Crystal record: LiAgS (P4/nmm)

The starting structure is that of AgCuSe (Pmmn), with Se replaced by S and Cu replaced by Li.

Structure relaxed by PBEsol in the program VASP. Also run on that structure: the hybrid HSE06+D3(BJ) (VASP) and LDA+SOC (GPAW). Relaxed separately: the machine-learned potential MACE-MPA-0.

Computing times, on virtual CPUs of a shared server
Method | k-points | One run
PBEsol (VASP) | 10×10×6 | not given
LDA+SOC (GPAW) | 10×10×6 | 6.9 min on 2 CPUs
r2SCAN (Quantum ESPRESSO) | 10×10×6 | not given
HSE06+D3(BJ) (VASP) | 6×6×3 | not given
MACE-MPA-0 | n/a | under 1 s on 1 CPU
One run is the wall time to compute the 6-atom cell from scratch, at fixed geometry with those k-points, plus any analysis of its bands, orbitals and charges, which differs between methods.

A machine-learned potential finds that this structure, once disturbed, distorts and gains at least 115 meV per atom. The formation energy's elemental references include the S8 molecule.

Property | Method and value
Band gap (eV) | PBEsol gives 0.94, HSE06+D3(BJ) gives 2.15, LDA+SOC gives 0.85
Formation energy (eV/atom) | PBEsol gives −0.609, MACE-MPA-0 gives −0.624
Volume per atom (Å³) | PBEsol gives 15.40, MACE-MPA-0 gives 16.46
Bulk modulus (GPa) | MACE-MPA-0 gives 53
Harmonic-mean electron mass (m_e) | PBEsol gives 0.166, LDA+SOC gives 0.158

In PBEsol the gap is indirect; the valence edge is mainly S p and Ag d; the conduction edge is mainly Ag s and S s.

At 0 K, MACE-MPA-0 finds it unstable, with imaginary vibration at the zone centre (down to 68i cm⁻¹).

The crystal is tetragonal (P4/nmm). Its primitive cell in fractional coordinates:
a, b, c = 3.805, 3.805, 6.38 Å; α, β, γ = 90°, 90°, 90°
Li 0.5 0 0
Li 0 0.5 0
S 0 0 0.229
S 0.5 0.5 0.771
Ag 0 0 0.6263
Ag 0.5 0.5 0.3737